Relaxed structures: PtSeTe

Films of PtSeTe with (11-20) faces were cut to different thicknesses. Each has the bulk's composition, and bare surfaces. The in-plane lattice was held at the bulk's, and all atoms relaxed.

PtSeTe (P3m1), relaxed in PBE (VASP):
{"group": "P3m1", "cell": {"a": 3.95, "c": 5.226}, "sites": [["Pt", "1c", "2/3", "1/3", 0.0083], ["Se", "1a", 0, 0, 0.2494], ["Te", "1b", "1/3", "2/3", 0.7423]]}

The (11-20) surface of PtSeTe (P3m1), 3.9 Å film, relaxed in PBE (VASP):
6
Lattice="5.226 0 0 0 6.8417 0 0 0 14.962" pbc="T T F"
Te 1.529 2.851 6.106
Se 3.635 6.271 7.284
Pt 0.062 1.14 7.48
Pt 0.062 4.561 7.482
Se 3.635 2.85 7.677
Te 1.529 6.272 8.856

The (11-20) surface of PtSeTe (P3m1), 5.9 Å film, relaxed in PBE (VASP):
9
Lattice="5.226 0 0 0 6.8417 0 0 0 16.9239" pbc="T T F"
Te 1.391 3.256 6.613
Se 3.891 5.869 6.655
Pt 5.17 1.114 6.767
Se 3.661 2.434 8.462
Pt 5.198 4.59 8.462
Te 1.594 6.708 8.462
Pt 5.17 1.114 10.156
Te 1.391 3.256 10.311
Se 3.891 5.869 10.269

The (11-20) surface of PtSeTe (P3m1), 7.8 Å film, relaxed in PBE (VASP):
12
Lattice="5.226 0 0 0 6.8417 0 0 0 18.8859" pbc="T T F"
Te 1 3.411 6.322
Se 4.164 5.706 6.482
Pt 5.122 1.097 6.725
Se 3.904 2.377 8.545
Pt 0.013 4.572 8.52
Te 1.475 6.783 8.483
Se 3.904 5.798 10.341
Pt 0.013 1.152 10.366
Te 1.475 3.362 10.402
Pt 5.122 4.517 12.161
Se 4.164 2.285 12.403
Te 1 6.832 12.564

The (11-20) surface of PtSeTe (P3m1), 9.8 Å film, relaxed in PBE (VASP):
15
Lattice="5.226 0 0 0 6.8417 0 0 0 20.8478" pbc="T T F"
Te 1.075 3.33 6.384
Se 4.048 5.733 6.533
Pt 5.066 1.082 6.772
Te 1.46 6.787 8.445
Se 3.903 2.393 8.545
Pt 0.005 4.58 8.488
Pt 0.037 1.161 10.424
Te 1.437 3.398 10.424
Se 3.991 5.786 10.424
Se 3.903 2.393 12.303
Pt 0.005 4.58 12.36
Te 1.46 6.787 12.403
Pt 5.066 1.082 14.076
Se 4.048 5.733 14.314
Te 1.075 3.33 14.463
